Monoclinic Lu7InO12 from first principles

This crystal was built from Sc2O3 (Pnma) by replacing 12.5% of the Sc by In in an ordered pattern, then replacing Sc by Lu.

Method
The geometry is from r2SCAN (our DFT code, 500 eV cutoff) under symmetry constraints. Single-point runs followed with the hybrid HSE06 (VASP).

Computing times, on virtual CPUs of a shared AMD EPYC server
Method | k-points | One run
r2SCAN (our DFT code) | 4×7×2 | 2.5 min on 1 CPU
r2SCAN+rVV10 (our DFT code) | 4×7×2 | 87 s on 1 CPU
r2SCAN0 (our DFT code) | 2×4×1 | 76 s on 2 CPUs
HSE06 (VASP) | 2×4×1 | not given
One run is the wall time to compute the 20-atom cell from scratch, at fixed geometry with those k-points, plus any analysis of its bands, orbitals and charges, which differs between methods.

A machine-learned potential finds that this structure, once disturbed, distorts and gains at least 15 meV per atom.

Structure
The crystal is monoclinic (Pm). Its primitive cell in POSCAR format:
Lu7InO12
1.0
5.8399 0 -0.0356
0 3.2214 0
-0.0774 0 12.7288
O In Lu
12 1 7
Direct
0.507 0.25 0.9054
0.468 0.75 0.1125
0.9801 0.75 0.3939
0.0301 0.25 0.6028
0.6324 0.25 0.2811
0.3696 0.75 0.7197
0.8571 0.75 0.7789
0.1266 0.25 0.2208
0.8581 0.25 0.0641
0.1276 0.75 0.9352
0.64 0.75 0.5632
0.3692 0.25 0.4363
0.6979 0.25 0.688
0.322 0.75 0.301
0.8182 0.75 0.1968
0.1908 0.25 0.8034
0.7659 0.25 0.4474
0.2485 0.75 0.5493
0.7357 0.75 0.9489
0.2553 0.25 0.0511

Properties
Property | r2SCAN | HSE06
Band gap (eV) | 2.95 | 4.00
Formation energy (eV/atom) | −3.483 | n/a
Volume per atom (Å³) | 11.97 | n/a
Harmonic-mean electron mass (m_e) | 0.648 | n/a

In r2SCAN the gap is nearly direct; the valence edge is mainly O p. AK13 in the program VASP disagrees on the harmonic-mean electron mass, giving 0.934 m_e. r2SCAN0 typically makes a semiconductor's gap 0.7 eV too wide. The hybrid r2SCAN0 in our DFT code disagrees on the band gap, giving 5.12 eV.

Stability
At 0 K, r2SCAN finds it unstable, with imaginary vibration at the zone centre (down to 50i cm⁻¹).